Relaxed structures: Rh3Pt12Cu

The amount of Fe in Rh3Pt12Cu was varied, by putting it in place of one Pt atom (site 3 of 5) in cells of 32 and 16 atoms. In each cell the atoms and the lattice relaxed.

Rh3Pt12Cu (P4/mmm), relaxed in r2SCAN (our DFT code):
{"group": "P4/mmm", "cell": {"a": 3.898, "c": 15.561}, "sites": [["Cu", "1b", 0, 0, 0.5], ["Pt", "1c", 0.5, 0.5, 0], ["Pt", "1d", 0.5, 0.5, 0.5], ["Pt", "2h", 0.5, 0.5, 0.2526], ["Pt", "4i", 0, 0.5, 0.1259], ["Pt", "4i", 0, 0.5, 0.3778], ["Rh", "1a", 0, 0, 0], ["Rh", "2g", 0, 0, 0.2498]]}

Rh3Pt12Cu (P4/mmm), relaxed in TM (VASP):
{"group": "P4/mmm", "cell": {"a": 3.882, "c": 15.477}, "sites": [["Cu", "1b", 0, 0, 0.5], ["Pt", "1c", 0.5, 0.5, 0], ["Pt", "1d", 0.5, 0.5, 0.5], ["Pt", "2h", 0.5, 0.5, 0.2527], ["Pt", "4i", 0, 0.5, 0.126], ["Pt", "4i", 0, 0.5, 0.378], ["Rh", "1a", 0, 0, 0], ["Rh", "2g", 0, 0, 0.2503]]}

Rh3Pt12Cu (P4/mmm), relaxed in HSE06 (our DFT code):
{"group": "P4/mmm", "cell": {"a": 3.885, "c": 15.51}, "sites": [["Cu", "1b", 0, 0, 0.5], ["Pt", "1c", 0.5, 0.5, 0], ["Pt", "1d", 0.5, 0.5, 0.5], ["Pt", "2h", 0.5, 0.5, 0.2528], ["Pt", "4i", 0, 0.5, 0.1261], ["Pt", "4i", 0, 0.5, 0.3772], ["Rh", "1a", 0, 0, 0], ["Rh", "2g", 0, 0, 0.2481]]}

Fe substituting for Pt (site 3 of 5) in Rh3Pt12Cu (P4/mmm), 4.17% Fe, spin-polarized, relaxed in PBEsol (our DFT code):
{"group": "I4mm", "cell": {"a": 5.465, "c": 30.969}, "sites": [["Cu", "4b", 0, 0.5, 0.2492], ["Fe", "2a", 0, 0, 0.1255], ["Pt", "2a", 0, 0, 0.0007], ["Pt", "2a", 0, 0, 0.2493], ["Pt", "2a", 0, 0, 0.3736], ["Pt", "2a", 0, 0, 0.5001], ["Pt", "2a", 0, 0, 0.6262], ["Pt", "2a", 0, 0, 0.7499], ["Pt", "2a", 0, 0, 0.8736], ["Pt", "8c", 0.2478, 0.2478, 0.0643], ["Pt", "8c", 0.2483, 0.2483, 0.1874], ["Pt", "8c", 0.2497, 0.2497, 0.9373], ["Pt", "8c", 0.2498, 0.2498, 0.311], ["Rh", "4b", 0, 0.5, 0.0006], ["Rh", "4b", 0, 0.5, 0.1256], ["Rh", "4b", 0, 0.5, 0.3751]]}

Fe substituting for Pt (site 3 of 5) in Rh3Pt12Cu (P4/mmm), 4.17% Fe, spin-polarized, relaxed in r2SCAN (our DFT code) (doubtful):
{"group": "I4mm", "cell": {"a": 5.5, "c": 31.196}, "sites": [["Cu", "4b", 0, 0.5, 0.2493], ["Fe", "2a", 0, 0, 0.1253], ["Pt", "2a", 0, 0, 0.0006], ["Pt", "2a", 0, 0, 0.2493], ["Pt", "2a", 0, 0, 0.3736], ["Pt", "2a", 0, 0, 0.4996], ["Pt", "2a", 0, 0, 0.6263], ["Pt", "2a", 0, 0, 0.7501], ["Pt", "2a", 0, 0, 0.8739], ["Pt", "8c", 0.248, 0.248, 0.0642], ["Pt", "8c", 0.2483, 0.2483, 0.1877], ["Pt", "8c", 0.2495, 0.2495, 0.9372], ["Pt", "8c", 0.2496, 0.2496, 0.311], ["Rh", "4b", 0, 0.5, 0.0007], ["Rh", "4b", 0, 0.5, 0.1258], ["Rh", "4b", 0, 0.5, 0.3747]]}

Fe substituting for Pt (site 3 of 5) in Rh3Pt12Cu (P4/mmm), 8.33% Fe, spin-polarized, relaxed in PBEsol (our DFT code):
16
Lattice="3.8606 0 0 0 3.8606 0 0 0 15.4105" pbc="T T T"
Rh 0 0 0.035
Pt 1.93 1.93 0.021
Pt 1.93 0 2.02
Pt 0 1.93 2.02
Rh 0 0 3.879
Fe 1.93 1.93 3.873
Pt 1.93 0 5.734
Pt 0 1.93 5.734
Cu 0 0 7.658
Pt 1.93 1.93 7.683
Pt 1.93 0 9.582
Pt 0 1.93 9.582
Pt 1.93 1.93 11.517
Rh 0 0 11.564
Pt 1.93 0 13.485
Pt 0 1.93 13.485

Fe substituting for Pt (site 3 of 5) in Rh3Pt12Cu (P4/mmm), 8.33% Fe, spin-polarized, relaxed in TM (VASP):
16
Lattice="3.8659 0 0 0 3.8659 0 0 0 15.436" pbc="T T T"
Rh 0 0 0.032
Pt 1.933 1.933 0.021
Pt 1.933 0 2.023
Pt 0 1.933 2.023
Rh 0 0 3.889
Fe 1.933 1.933 3.883
Pt 1.933 0 5.754
Pt 0 1.933 5.754
Cu 0 0 7.661
Pt 1.933 1.933 7.699
Pt 1.933 0 9.594
Pt 0 1.933 9.594
Pt 1.933 1.933 11.533
Rh 0 0 11.581
Pt 1.933 0 13.506
Pt 0 1.933 13.506

Fe substituting for Pt (site 3 of 5) in Rh3Pt12Cu (P4/mmm), 8.33% Fe, spin-polarized, relaxed in HSE06 (our DFT code) (doubtful: the cells may be in different spin or electronic states, so their differences needn't come from the stated change):
16
Lattice="3.8839 0 0 0 3.8839 0 0 0 15.5725" pbc="T T T"
Rh 0 0 0.025
Pt 1.942 0 2.023
Pt 0 1.942 2.023
Rh 0 0 3.941
Fe 1.942 1.942 3.892
Pt 1.942 0 5.823
Pt 0 1.942 5.823
Cu 0 0 7.749
Pt 1.942 1.942 7.788
Pt 1.942 0 9.686
Pt 0 1.942 9.686
Pt 1.942 1.942 11.642
Rh 0 0 11.653
Pt 1.942 0 13.628
Pt 0 1.942 13.628
Pt 1.942 1.942 15.57
